Relaxed structures: RuNiSi4

In RuNiSi4 at 2.5 GPa, every Ru atom was replaced by Co, Ir or Pt. Each began in the structure of RuNiSi4, and the atoms and the lattice relaxed at 2.5 GPa within its symmetry.

RuNiSi4 (R-3m), at 2.5 GPa, relaxed in rev-vdW-DF2 (CP2K):
{"group": "R-3m", "cell": {"a": 3.873, "c": 19.515}, "sites": [["Ni", "3b", 0, 0, 0.5], ["Ru", "3a", 0, 0, 0], ["Si", "6c", 0, 0, 0.1262], ["Si", "6c", 0, 0, 0.3807]]}

CoNiSi4 (R-3m), at 2.5 GPa, relaxed in PBEsol (VASP):
{"group": "R-3m", "cell": {"a": 3.753, "c": 18.425}, "sites": [["Co", "3a", 0, 0, 0], ["Ni", "3b", 0, 0, 0.5], ["Si", "6c", 0, 0, 0.123], ["Si", "6c", 0, 0, 0.3732]]}

CoNiSi4 (R-3m), at 2.5 GPa, relaxed in r2SCAN (VASP):
{"group": "R-3m", "cell": {"a": 3.751, "c": 18.425}, "sites": [["Co", "3a", 0, 0, 0], ["Ni", "3b", 0, 0, 0.5], ["Si", "6c", 0, 0, 0.123], ["Si", "6c", 0, 0, 0.3733]]}

CoNiSi4 (R-3m), at 2.5 GPa, relaxed in rev-vdW-DF2 (CP2K):
{"group": "R-3m", "cell": {"a": 3.778, "c": 18.546}, "sites": [["Co", "3a", 0, 0, 0], ["Ni", "3b", 0, 0, 0.5], ["Si", "6c", 0, 0, 0.1231], ["Si", "6c", 0, 0, 0.3733]]}

IrNiSi4 (R-3m), at 2.5 GPa, relaxed in PBEsol (VASP):
{"group": "R-3m", "cell": {"a": 3.899, "c": 19.128}, "sites": [["Ir", "3a", 0, 0, 0], ["Ni", "3b", 0, 0, 0.5], ["Si", "6c", 0, 0, 0.1279], ["Si", "6c", 0, 0, 0.3789]]}

IrNiSi4 (R-3m), at 2.5 GPa, relaxed in r2SCAN (VASP):
{"group": "R-3m", "cell": {"a": 3.898, "c": 19.149}, "sites": [["Ir", "3a", 0, 0, 0], ["Ni", "3b", 0, 0, 0.5], ["Si", "6c", 0, 0, 0.1277], ["Si", "6c", 0, 0, 0.3791]]}

IrNiSi4 (R-3m), at 2.5 GPa, relaxed in rev-vdW-DF2 (CP2K):
{"group": "R-3m", "cell": {"a": 3.926, "c": 19.234}, "sites": [["Ir", "3a", 0, 0, 0], ["Ni", "3b", 0, 0, 0.5], ["Si", "6c", 0, 0, 0.1279], ["Si", "6c", 0, 0, 0.3786]]}

PtNiSi4 (R-3m), at 2.5 GPa, relaxed in PBEsol (VASP):
{"group": "R-3m", "cell": {"a": 3.942, "c": 19.195}, "sites": [["Ni", "3b", 0, 0, 0.5], ["Pt", "3a", 0, 0, 0], ["Si", "6c", 0, 0, 0.1303], ["Si", "6c", 0, 0, 0.3801]]}

PtNiSi4 (R-3m), at 2.5 GPa, relaxed in r2SCAN (VASP):
{"group": "R-3m", "cell": {"a": 3.941, "c": 19.223}, "sites": [["Ni", "3b", 0, 0, 0.5], ["Pt", "3a", 0, 0, 0], ["Si", "6c", 0, 0, 0.1301], ["Si", "6c", 0, 0, 0.3803]]}

PtNiSi4 (R-3m), at 2.5 GPa, relaxed in rev-vdW-DF2 (CP2K):
{"group": "R-3m", "cell": {"a": 3.974, "c": 19.376}, "sites": [["Ni", "3b", 0, 0, 0.5], ["Pt", "3a", 0, 0, 0], ["Si", "6c", 0, 0, 0.1304], ["Si", "6c", 0, 0, 0.3803]]}
